Relaxed structures: PbSnO3

In PbSnO3, every Sn atom was replaced by Ti or Hf. Each began in the structure of PbSnO3, and the atoms and the lattice relaxed within its symmetry.

PbSnO3 (Pm-3m), unstable to distortion according to a learned potential, relaxed in rev-vdW-DF2 (CP2K):
{"group": "Pm-3m", "cell": {"a": 4.144}, "sites": [["O", "3d", 0, 0, 0.5], ["Pb", "1b", 0.5, 0.5, 0.5], ["Sn", "1a", 0, 0, 0]]}

PbTiO3 (Pm-3m), unstable to distortion according to a learned potential, relaxed in rev-vdW-DF2 (CP2K):
{"group": "Pm-3m", "cell": {"a": 3.961}, "sites": [["O", "3d", 0, 0, 0.5], ["Pb", "1b", 0.5, 0.5, 0.5], ["Ti", "1a", 0, 0, 0]]}

PbHfO3 (Pm-3m), unstable to distortion according to a learned potential, relaxed in rev-vdW-DF2 (CP2K):
{"group": "Pm-3m", "cell": {"a": 4.127}, "sites": [["Hf", "1a", 0, 0, 0], ["O", "3d", 0, 0, 0.5], ["Pb", "1b", 0.5, 0.5, 0.5]]}

PbTiO3 (Pm-3m), held on the lattice of PbSnO3, relaxed in r2SCAN (VASP):
{"group": "Pm-3m", "cell": {"a": 4.081}, "sites": [["O", "3d", 0, 0, 0.5], ["Pb", "1b", 0.5, 0.5, 0.5], ["Ti", "1a", 0, 0, 0]]}

PbTiO3 (Pm-3m), held on the lattice of PbSnO3, relaxed in LDA (ABINIT):
{"group": "Pm-3m", "cell": {"a": 4.038}, "sites": [["O", "3d", 0, 0, 0.5], ["Pb", "1b", 0.5, 0.5, 0.5], ["Ti", "1a", 0, 0, 0]]}

PbTiO3 (Pm-3m), held on the lattice of PbSnO3, relaxed in revTPSS (VASP):
{"group": "Pm-3m", "cell": {"a": 4.103}, "sites": [["O", "3d", 0, 0, 0.5], ["Pb", "1b", 0.5, 0.5, 0.5], ["Ti", "1a", 0, 0, 0]]}

PbTiO3 (Pm-3m), held on the lattice of PbSnO3, relaxed in rev-vdW-DF2 (CP2K):
{"group": "Pm-3m", "cell": {"a": 4.144}, "sites": [["O", "3d", 0, 0, 0.5], ["Pb", "1b", 0.5, 0.5, 0.5], ["Ti", "1a", 0, 0, 0]]}
